Relaxed structures: SiGe

In SiGe, a fraction x of the Ge atoms was replaced by Sn. Every composition used one cell of 8 atoms with 4 of these sites, and the atoms and the lattice relaxed.

Si4SnGe3 (Pm), relaxed in PBE (VASP):
{"group": "Pm", "cell": {"a": 7.008, "b": 4.038, "c": 7.018, "beta": 109.66}, "sites": [["Ge", "1a", 0.748, 0, 0.2528], ["Ge", "1b", 0.7661, 0.5, 0.7506], ["Ge", "1b", 0.8806, 0.5, 0.1255], ["Si", "1a", 0.2371, 0, 0.7638], ["Si", "1a", 0.3695, 0, 0.1232], ["Si", "1a", 0.88, 0, 0.6272], ["Si", "1b", 0.2488, 0.5, 0.2334], ["Sn", "1b", 0.37, 0.5, 0.6234]]}

Si2SnGe (Pm), relaxed in PBE (VASP):
{"group": "Pm", "cell": {"a": 7.155, "b": 4.105, "c": 7.16, "beta": 109.61}, "sites": [["Ge", "1b", 0.7663, 0.5, 0.7517], ["Ge", "1b", 0.8901, 0.5, 0.1169], ["Si", "1a", 0.237, 0, 0.7638], ["Si", "1a", 0.3563, 0, 0.1178], ["Si", "1a", 0.8854, 0, 0.6405], ["Si", "1b", 0.2477, 0.5, 0.233], ["Sn", "1a", 0.7476, 0, 0.2526], ["Sn", "1b", 0.3697, 0.5, 0.6238]]}

SiSn (Pm), relaxed in PBE (VASP):
{"group": "Pm", "cell": {"a": 7.434, "b": 4.261, "c": 7.465, "beta": 109.9}, "sites": [["Si", "1a", 0.1175, 0, 0.3556], ["Si", "1a", 0.6327, 0, 0.8963], ["Si", "1a", 0.7618, 0, 0.2381], ["Si", "1b", 0.2375, 0.5, 0.2613], ["Sn", "1a", 0.2612, 0, 0.7358], ["Sn", "1b", 0.1315, 0.5, 0.8946], ["Sn", "1b", 0.6194, 0.5, 0.358], ["Sn", "1b", 0.7384, 0.5, 0.7603]]}
